Trigonal RuIrAgTi from first principles

RuIrAgTi was derived from RuIrAgCu (P3m1; itself made from RuIr by substitution) by replacing Cu by Ti.

Structure relaxed by PBEsol in a DFT program. Relaxed separately: the machine-learned potential PET-MAD-S 1.6.

Computing times, on virtual CPUs of a shared Intel Xeon (Granite Rapids) server
Method | k-points | One run
PBEsol | 17×17×5 | 1.7 min on 1 CPU
r2SCAN | 17×17×5 | 84 s on 1 CPU
PET-MAD-S 1.6 | n/a | under 1 s on 1 CPU
One run is the wall time to compute the 4-atom cell from scratch, at fixed geometry with those k-points, plus any analysis of its bands, orbitals and charges, which differs between methods.

A machine-learned potential finds that this structure, once disturbed, distorts and gains at least 28 meV per atom. The plasma energy is the unscreened one, from the bands' slopes on the Fermi surface, which was sampled on a fine grid of its own, and not on the k-mesh. It is not the plasmon's energy, which is shifted by transitions between bands. Among metals that have been measured, Drude fits to optical data mostly come within 10% of such values for simple and noble metals. They are up to about 40% lower for transition metals and their compounds, and lower still for strongly correlated ones. The mean over directions is a root mean square, and can be far from the value in any one direction: here the values in the basal plane and along c differ by a factor of up to 1.5. Spin-orbit coupling can matter with Ir: in tests on metals with 5d elements, it lowered the plasma energy by 5% typically and 17% at most. The product ρλ of resistivity and mean free path follows from the Fermi surface alone, which was sampled on a fine grid of its own, and not on the k-mesh. It assumes one mean free path λ for all electrons, and gives neither ρ nor λ by itself. The smaller it is, the less resistivity a thin film's or wire's surfaces add. As a guide to real films it is rough: among metals that have been measured, fits to resistivity against thickness match it for some, and are larger for most, at times tenfold. The mean over directions is a harmonic one, and can be far from the value in any one direction: here the values in the basal plane and along c differ by a factor of up to 2.1. Spin-orbit coupling can matter with Ir: in tests on W and Pt, it raised ρλ by 10 to 25%.

The crystal is trigonal, P3m1 (No. 156), with a = 2.739 Å, c = 9.164 Å. Its sites are Ti 1b (1/3, 2/3, 0.238); Ru 1a (0, 0, 0.994); Ag 1a (0, 0, 0.502); Ir 1b (1/3, 2/3, 0.767).

At 0 K, PBEsol finds it unstable, with imaginary vibration at the zone centre (down to 61i cm⁻¹). In PBEsol it is unstable against its elements.

Property | PBEsol | PET-MAD-S 1.6
Formation energy (eV/atom) | 0.079 | 0.036
Volume per atom (Å³) | 14.89 | 15.15
Drude plasma energy (mean over directions), in eV | 4.39 | n/a
Resistivity times mean free path, ρλ (mean over directions), in 10⁻¹⁶ Ω m² | 7.92 | n/a

It has no band gap in PBEsol, and the states at the Fermi level are mainly Ti d, Ru d and Ir d.